Relaxed structures: Ag

A uniaxial stress strained pure Ag along [111]. Positive strain is tensile. The atoms and the rest of the lattice relaxed, so that the only stress is the imposed one.

Ag (Fm-3m), -0.8% uniaxial strain along [111], relaxed in r2SCAN (our DFT code):
{"group": "R-3m", "cell": {"a": 2.91, "c": 7.052}, "sites": [["Ag", "3a", 0, 0, 0]]}

Ag (Fm-3m), -0.8% uniaxial strain along [111], relaxed in PBEsol (our DFT code):
{"group": "R-3m", "cell": {"a": 2.874, "c": 6.966}, "sites": [["Ag", "3a", 0, 0, 0]]}

Ag (Fm-3m), -0.8% uniaxial strain along [111], relaxed in AM05 (VASP):
{"group": "R-3m", "cell": {"a": 2.872, "c": 6.963}, "sites": [["Ag", "3a", 0, 0, 0]]}

Ag (Fm-3m), -0.8% uniaxial strain along [111], relaxed in SCAN (VASP):
{"group": "R-3m", "cell": {"a": 2.892, "c": 7.007}, "sites": [["Ag", "3a", 0, 0, 0]]}

Ag (Fm-3m), -0.8% uniaxial strain along [111], relaxed in WC (SIESTA):
{"group": "R-3m", "cell": {"a": 2.886, "c": 6.997}, "sites": [["Ag", "3a", 0, 0, 0]]}

Ag (Fm-3m), +0.8% uniaxial strain along [111], relaxed in r2SCAN (our DFT code):
{"group": "R-3m", "cell": {"a": 2.896, "c": 7.166}, "sites": [["Ag", "3a", 0, 0, 0]]}

Ag (Fm-3m), +0.8% uniaxial strain along [111], relaxed in PBEsol (our DFT code):
{"group": "R-3m", "cell": {"a": 2.86, "c": 7.078}, "sites": [["Ag", "3a", 0, 0, 0]]}

Ag (Fm-3m), +0.8% uniaxial strain along [111], relaxed in AM05 (VASP):
{"group": "R-3m", "cell": {"a": 2.859, "c": 7.076}, "sites": [["Ag", "3a", 0, 0, 0]]}

Ag (Fm-3m), +0.8% uniaxial strain along [111], relaxed in SCAN (VASP):
{"group": "R-3m", "cell": {"a": 2.877, "c": 7.12}, "sites": [["Ag", "3a", 0, 0, 0]]}

Ag (Fm-3m), +0.8% uniaxial strain along [111], relaxed in WC (SIESTA):
{"group": "R-3m", "cell": {"a": 2.874, "c": 7.11}, "sites": [["Ag", "3a", 0, 0, 0]]}

Ag (Fm-3m), +1.6% uniaxial strain along [111], relaxed in r2SCAN (our DFT code):
{"group": "R-3m", "cell": {"a": 2.89, "c": 7.223}, "sites": [["Ag", "3a", 0, 0, 0]]}

Ag (Fm-3m), +1.6% uniaxial strain along [111], relaxed in PBEsol (our DFT code):
{"group": "R-3m", "cell": {"a": 2.854, "c": 7.134}, "sites": [["Ag", "3a", 0, 0, 0]]}

Ag (Fm-3m), +1.6% uniaxial strain along [111], relaxed in AM05 (VASP):
{"group": "R-3m", "cell": {"a": 2.854, "c": 7.132}, "sites": [["Ag", "3a", 0, 0, 0]]}

Ag (Fm-3m), +1.6% uniaxial strain along [111], relaxed in SCAN (VASP):
{"group": "R-3m", "cell": {"a": 2.87, "c": 7.176}, "sites": [["Ag", "3a", 0, 0, 0]]}

Ag (Fm-3m), +1.6% uniaxial strain along [111], relaxed in WC (SIESTA):
{"group": "R-3m", "cell": {"a": 2.869, "c": 7.166}, "sites": [["Ag", "3a", 0, 0, 0]]}

Ag (Fm-3m), +1.6% uniaxial strain along [111], other dimensions held, relaxed in r2SCAN (our DFT code):
{"group": "R-3m", "cell": {"a": 2.902, "c": 7.223}, "sites": [["Ag", "3a", 0, 0, 0]]}

Ag (Fm-3m), +1.6% uniaxial strain along [111], other dimensions held, relaxed in PBEsol (our DFT code):
{"group": "R-3m", "cell": {"a": 2.867, "c": 7.134}, "sites": [["Ag", "3a", 0, 0, 0]]}

Ag (Fm-3m), +1.6% uniaxial strain along [111], other dimensions held, relaxed in AM05 (VASP):
{"group": "R-3m", "cell": {"a": 2.866, "c": 7.132}, "sites": [["Ag", "3a", 0, 0, 0]]}

Ag (Fm-3m), +1.6% uniaxial strain along [111], other dimensions held, relaxed in SCAN (VASP):
{"group": "R-3m", "cell": {"a": 2.884, "c": 7.176}, "sites": [["Ag", "3a", 0, 0, 0]]}

Ag (Fm-3m), +1.6% uniaxial strain along [111], other dimensions held, relaxed in WC (SIESTA):
{"group": "R-3m", "cell": {"a": 2.88, "c": 7.166}, "sites": [["Ag", "3a", 0, 0, 0]]}
